Relaxed structures: ZnO

A uniaxial stress strained ZnO along [11-20]. Positive strain is tensile. The atoms and the rest of the lattice relaxed, so that the only stress is the imposed one.

ZnO (P3m1), relaxed in rMS-RPBEl (VASP):
{"group": "P3m1", "cell": {"a": 3.273, "c": 13.339}, "sites": [["O", "1a", 0, 0, 0.2491], ["O", "1a", 0, 0, 0.8491], ["O", "1b", "1/3", "2/3", 0.0492], ["O", "1b", "1/3", "2/3", 0.449], ["O", "1c", "2/3", "1/3", 0.649], ["Zn", "1a", 0, 0, 0.3993], ["Zn", "1a", 0, 0, 0.9995], ["Zn", "1b", "1/3", "2/3", 0.1994], ["Zn", "1b", "1/3", "2/3", 0.5994], ["Zn", "1c", "2/3", "1/3", 0.7994]]}

ZnO (P3m1), -2.4% uniaxial strain along [11-20], relaxed in r2SCAN (VASP):
{"group": "Cm", "cell": {"a": 5.665, "b": 3.153, "c": 13.207, "beta": 90.74}, "sites": [["O", "2a", 0.0035, 0, 0.1504], ["O", "2a", 0.1629, 0.5, 0.5506], ["O", "2a", 0.1752, 0.5, 0.9502], ["O", "2a", 0.3343, 0, 0.3505], ["O", "2a", 0.4956, 0.5, 0.7504], ["Zn", "2a", 0.0042, 0, 0.001], ["Zn", "2a", 0.1635, 0.5, 0.4012], ["Zn", "2a", 0.17, 0.5, 0.8011], ["Zn", "2a", 0.3324, 0, 0.2011], ["Zn", "2a", 0.4917, 0.5, 0.6012]]}

ZnO (P3m1), -2.4% uniaxial strain along [11-20], relaxed in PBEsol (VASP):
{"group": "Cm", "cell": {"a": 5.66, "b": 3.151, "c": 13.196, "beta": 90.73}, "sites": [["O", "2a", 0.0045, 0, 0.1504], ["O", "2a", 0.1634, 0.5, 0.5507], ["O", "2a", 0.175, 0.5, 0.9503], ["O", "2a", 0.3342, 0, 0.3506], ["O", "2a", 0.4946, 0.5, 0.7505], ["Zn", "2a", 0.004, 0, 0.0009], ["Zn", "2a", 0.1632, 0.5, 0.4011], ["Zn", "2a", 0.1688, 0.5, 0.801], ["Zn", "2a", 0.3335, 0, 0.201], ["Zn", "2a", 0.4922, 0.5, 0.6012]]}

ZnO (P3m1), -1.2% uniaxial strain along [11-20], relaxed in r2SCAN (VASP):
{"group": "Cm", "cell": {"a": 5.632, "b": 3.192, "c": 13.175, "beta": 90.39}, "sites": [["O", "2a", 0.0017, 0, 0.1506], ["O", "2a", 0.1632, 0.5, 0.5509], ["O", "2a", 0.1727, 0.5, 0.9505], ["O", "2a", 0.3334, 0, 0.3507], ["O", "2a", 0.4981, 0.5, 0.7507], ["Zn", "2a", 0.004, 0, 0.0007], ["Zn", "2a", 0.1647, 0.5, 0.4009], ["Zn", "2a", 0.1688, 0.5, 0.8008], ["Zn", "2a", 0.3327, 0, 0.2008], ["Zn", "2a", 0.4939, 0.5, 0.601]]}

ZnO (P3m1), -1.2% uniaxial strain along [11-20], relaxed in PBEsol (VASP):
{"group": "Cm", "cell": {"a": 5.626, "b": 3.19, "c": 13.163, "beta": 90.38}, "sites": [["O", "2a", 0.0021, 0, 0.1507], ["O", "2a", 0.1655, 0.5, 0.551], ["O", "2a", 0.1704, 0.5, 0.9506], ["O", "2a", 0.334, 0, 0.3508], ["O", "2a", 0.4971, 0.5, 0.7508], ["Zn", "2a", 0.0015, 0, 0.0006], ["Zn", "2a", 0.1652, 0.5, 0.4008], ["Zn", "2a", 0.1676, 0.5, 0.8008], ["Zn", "2a", 0.3333, 0, 0.2007], ["Zn", "2a", 0.4966, 0.5, 0.6009]]}

ZnO (P3m1), +1.2% uniaxial strain along [11-20], relaxed in r2SCAN (VASP):
{"group": "Cm", "cell": {"a": 5.559, "b": 3.27, "c": 13.103, "beta": 90.41}, "sites": [["O", "2a", 0.0018, 0, 0.1512], ["O", "2a", 0.1677, 0.5, 0.3513], ["O", "2a", 0.3299, 0, 0.5515], ["O", "2a", 0.3388, 0, 0.951], ["O", "2a", 0.4977, 0.5, 0.7512], ["Zn", "2a", 0.0032, 0, 0.0001], ["Zn", "2a", 0.1661, 0.5, 0.2003], ["Zn", "2a", 0.3324, 0, 0.4004], ["Zn", "2a", 0.3352, 0, 0.8002], ["Zn", "2a", 0.494, 0.5, 0.6005]]}

ZnO (P3m1), +1.2% uniaxial strain along [11-20], relaxed in PBEsol (VASP):
{"group": "Cm", "cell": {"a": 5.558, "b": 3.267, "c": 13.09, "beta": 90.4}, "sites": [["O", "2a", 0.0021, 0, 0.1512], ["O", "2a", 0.1673, 0.5, 0.3514], ["O", "2a", 0.3321, 0, 0.5516], ["O", "2a", 0.3372, 0, 0.9511], ["O", "2a", 0.4971, 0.5, 0.7513], ["Zn", "2a", 0.0016, 0, 0], ["Zn", "2a", 0.1666, 0.5, 0.2001], ["Zn", "2a", 0.3319, 0, 0.4003], ["Zn", "2a", 0.3343, 0, 0.8002], ["Zn", "2a", 0.4966, 0.5, 0.6004]]}

ZnO (P3m1), +2.4% uniaxial strain along [11-20], relaxed in r2SCAN (VASP):
{"group": "Cm", "cell": {"a": 5.527, "b": 3.308, "c": 13.057, "beta": 90.83}, "sites": [["O", "2a", 0.0027, 0, 0.1515], ["O", "2a", 0.1687, 0.5, 0.3517], ["O", "2a", 0.3304, 0, 0.5519], ["O", "2a", 0.3417, 0, 0.9513], ["O", "2a", 0.4947, 0.5, 0.7516], ["Zn", "2a", 0.0039, 0, 0.9997], ["Zn", "2a", 0.1647, 0.5, 0.1999], ["Zn", "2a", 0.3313, 0, 0.4001], ["Zn", "2a", 0.336, 0, 0.7998], ["Zn", "2a", 0.4926, 0.5, 0.6002]]}

ZnO (P3m1), +2.4% uniaxial strain along [11-20], relaxed in PBEsol (VASP):
{"group": "Cm", "cell": {"a": 5.521, "b": 3.306, "c": 13.054, "beta": 90.82}, "sites": [["O", "2a", 0.0048, 0, 0.1515], ["O", "2a", 0.1676, 0.5, 0.3517], ["O", "2a", 0.3293, 0, 0.5519], ["O", "2a", 0.3427, 0, 0.9513], ["O", "2a", 0.4939, 0.5, 0.7516], ["Zn", "2a", 0.0048, 0, 0.9997], ["Zn", "2a", 0.1671, 0.5, 0.1999], ["Zn", "2a", 0.3299, 0, 0.4], ["Zn", "2a", 0.3352, 0, 0.7999], ["Zn", "2a", 0.4914, 0.5, 0.6001]]}

ZnO (P3m1), +2.4% uniaxial strain along [11-20], other dimensions held, relaxed in r2SCAN (VASP):
{"group": "Cm", "cell": {"a": 5.596, "b": 3.308, "c": 13.14, "beta": 90.0}, "sites": [["O", "2a", 0.0047, 0, 0.8486], ["O", "2a", 0.1673, 0.5, 0.6484], ["O", "2a", 0.3317, 0, 0.4481], ["O", "2a", 0.3394, 0, 0.0488], ["O", "2a", 0.4958, 0.5, 0.2484], ["Zn", "2a", 0.0023, 0, 0.0003], ["Zn", "2a", 0.168, 0.5, 0.8001], ["Zn", "2a", 0.3301, 0, 0.5998], ["Zn", "2a", 0.3329, 0, 0.2001], ["Zn", "2a", 0.4945, 0.5, 0.3997]]}

ZnO (P3m1), +2.4% uniaxial strain along [11-20], other dimensions held, relaxed in PBEsol (VASP):
{"group": "Cm", "cell": {"a": 5.592, "b": 3.306, "c": 13.127, "beta": 90.0}, "sites": [["O", "2a", 0.0034, 0, 0.8485], ["O", "2a", 0.1677, 0.5, 0.6483], ["O", "2a", 0.3317, 0, 0.4481], ["O", "2a", 0.3392, 0, 0.0487], ["O", "2a", 0.4968, 0.5, 0.2483], ["Zn", "2a", 0.002, 0, 0.0004], ["Zn", "2a", 0.1664, 0.5, 0.8002], ["Zn", "2a", 0.3308, 0, 0.5999], ["Zn", "2a", 0.3341, 0, 0.2001], ["Zn", "2a", 0.4946, 0.5, 0.3998]]}
